Crystal record: CuPdAu2Ni2Sn4 (P3m1)

This crystal was built from PdAuNiSn2 (P3m1; itself made from Pd2AuSn2 by substitution) by making a 1 + 1 superlattice of Pd and Cu (0001) planes (on the ordered crystal's own axes).

VASP relaxed the cell in r2SCAN, with PBE PAW potentials (Ni, Cu, Pd, Sn_d, Au), a 500 eV cutoff, Gaussian smearing of 0.1 eV. A copy was also relaxed with PBEsol (VASP) and the machine-learned potential PET-OMat-S.

Computing times, on virtual CPUs of a shared AMD EPYC server
Method | k-points | One run
r2SCAN (VASP) | 8×8×3 | not given
r2SCAN (GPAW) | 8×8×3 | 19 min on 8 CPUs
PBEsol (VASP) | 8×8×3 | not given
LAK (VASP) | 8×8×3 | not given
PET-OMat-S | n/a | under 1 s on 1 CPU
One run is the wall time to compute the 10-atom cell from scratch, at fixed geometry with those k-points, plus any analysis of its bands, orbitals and charges, which differs between methods.

The properties listed below are for a state with no moment on Ni. The density of states is a broadened average over interpolated bands, and can be 20% or more from the value at the Fermi level itself.

The crystal is trigonal (P3m1). Its primitive cell in JSON:
{"lattice_angstrom": [[4.358, 0.0, 0.0], [-2.179, 3.7741, 0.0], [0.0, 0.0, 10.9356]], "species": ["Ni", "Ni", "Cu", "Pd", "Sn", "Sn", "Sn", "Sn", "Au", "Au"], "fractional": [[0.6667, 0.3333, 0.2629], [0.6667, 0.3333, 0.7509], [0.0, 0.0, 0.3905], [0.0, 0.0, 0.8881], [0.0, 0.0, 0.1386], [0.0, 0.0, 0.6343], [0.3333, 0.6667, 0.3317], [0.3333, 0.6667, 0.8276], [0.6667, 0.3333, 0.0185], [0.6667, 0.3333, 0.5067]]}

Property | Method and value
Formation energy (eV/atom) | r2SCAN gives −0.135, PBEsol gives −0.212, PET-OMat-S gives −0.176
Volume per atom (Å³) | r2SCAN gives 17.99, PBEsol gives 17.67, PET-OMat-S gives 18.51
Bulk modulus (GPa) | PET-OMat-S gives 99
Density of states within 0.4 eV of E_F (states/eV per atom) | r2SCAN gives 0.32, PBEsol gives 0.35

It has no band gap in r2SCAN.

At 0 K, PET-OMat-S finds no imaginary vibration in a supercell of 40 atoms.